Zn2Sn2P2BiSb (P1)

Zn2Sn2P2BiSb was derived from ZnSnPSb (Cc) by replacing 50% of the Sb by Bi in an ordered pattern.

VASP relaxed the cell in PBEsol, with PBE PAW potentials (P, Zn, Sn_d, Sb, Bi_d), a 450 eV cutoff, Gaussian smearing of 0.02 eV. A copy was also relaxed with the hybrid HSE06 (VASP) and the machine-learned potential PET-MAD-S 1.6.

Computing times, on virtual CPUs of a shared AMD EPYC server
Method | k-points | One run
PBEsol (VASP) | 5×5×4 | not given
rMS-RPBEl (VASP) | 5×5×4 | not given
r2SCAN (GPAW) | 5×5×4 | 7.3 min on 8 CPUs
B1WC (VASP) | 3×3×2 | not given
HSE06 (VASP) | 3×3×2 | not given
PET-MAD-S 1.6 | n/a | under 1 s on 1 CPU
One run is the wall time to compute the 8-atom cell from scratch, at fixed geometry with those k-points, plus any analysis of its bands, orbitals and charges, which differs between methods. Semilocal runs correct the energies, forces and stresses of B1WC (VASP) and HSE06 (VASP) for a coarse k-mesh, and a single run's time leaves them out.

Spin-orbit coupling is left out of the properties listed below, though the crystal holds Bi and Sb. The formation energy's elemental references include orthorhombic P. The HSE06 k-mesh is coarse, which can put its gap about 0.1 eV off.

Property | PBEsol | HSE06 | PET-MAD-S 1.6
Band gap (eV) | 0.10 | 0.61 | n/a
Formation energy (eV/atom) | −0.043 | −0.115 | −0.124
Volume per atom (Å³) | 26.85 | 27.27 | 27.28
Bulk modulus (GPa) | 55 | n/a | 53
Harmonic-mean electron mass (m_e) | n/a | 0.048 | n/a
Harmonic-mean hole mass (m_e) | n/a | 0.12 | n/a

At 0 K, PBEsol finds no imaginary vibration at the zone centre.

data_Zn2Sn2P2BiSb
_symmetry_space_group_name_H-M 'P1'
_symmetry_Int_Tables_number 1
_cell_length_a 5.987
_cell_length_b 6.02
_cell_length_c 7.302
_cell_angle_alpha 114.24
_cell_angle_beta 113.96
_cell_angle_gamma 90.08
loop_
_atom_site_label
_atom_site_fract_x
_atom_site_fract_y
_atom_site_fract_z
P1 0.4715 0.2103 0.7498
P2 0.2056 0.4771 0.2515
Zn1 0.8481 0.1595 0.9906
Zn2 0.1618 0.8425 0.5127
Sn1 0.5681 0.3463 0.4964
Sn2 0.346 0.5747 0.0012
Bi1 0.7715 0.9755 0.2477
Sb1 0.9708 0.7576 0.7503